BaPbC4N4S4 (C2)

BaPbC4N4S4 was modelled from PbC2N2S2 (C2/c) by replacing 50% of the Pb by Ba in an ordered pattern.

How was it computed?
The geometry is from r2SCAN (our DFT code, 500 eV cutoff) under symmetry constraints. Single-point runs followed with the hybrid HSE06 (VASP). Values from PBEsol (our DFT code) follow a separate relaxation.

Computing times, on virtual CPUs of a shared AMD EPYC server
Method | k-points | One run
r2SCAN (our DFT code) | 5×5×4 | 98 s on 1 CPU
PBEsol (our DFT code) | 5×5×4 | 56 s on 1 CPU
GLLB-SC (GPAW) | 5×5×4 | not given
TASK (VASP) | 5×5×4 | not given
N12-SX (VASP) | 3×3×2 | not given
HSE06 (VASP) | 3×3×2 | not given
One run is the wall time to compute the 14-atom cell from scratch, at fixed geometry with those k-points, plus any analysis of its bands, orbitals and charges, which differs between methods.

Spin-orbit coupling is left out of the properties listed below, though the crystal holds Pb. The formation energy's elemental references include diamond-cubic C and the S8 molecule.

Where are the atoms?
Monoclinic, C2 (No. 5), with a = 10.177 Å, b = 6.698 Å, c = 8.388 Å, β = 90.4°
C 4c (0.1204, 0.358, 0.637), 4c (0.1180, 0.641, 0.154)
N 4c (0.0614, 0.218, 0.683), 4c (0.0577, 0.778, 0.204)
S 4c (0.2015, 0.456, 0.081), 4c (0.2968, 0.048, 0.427)
Ba 2a (0, 0.100, 0)
Pb 2b (0, 0.901, 1/2)

What is known of its stability?
At 0 K, r2SCAN finds no imaginary vibration at the zone centre, though PBEsol finds a vibration that is very soft or unstable. Its r2SCAN energy of mixing from PbC2N2S2 and BaC2N2S2 in the C2/c structure is +5 meV/atom.

What does the calculation predict?
Band gap (eV): r2SCAN gives 3.29, HSE06 gives 3.88, PBEsol gives 2.84
Formation energy (eV/atom): r2SCAN gives −0.305, PBEsol gives −0.169
Volume per atom (Å³): r2SCAN gives 20.42, PBEsol gives 19.68
Mean static permittivity: r2SCAN gives 17.8
Bulk modulus (GPa): PBEsol gives 23
Long-wavelength refractive index: r2SCAN gives 1.99, PBEsol gives 2.11

In r2SCAN the gap is nearly direct; the valence edge is mainly S p and N p. GLLB-SC in the program GPAW disagrees on the band gap, giving 4.97 eV.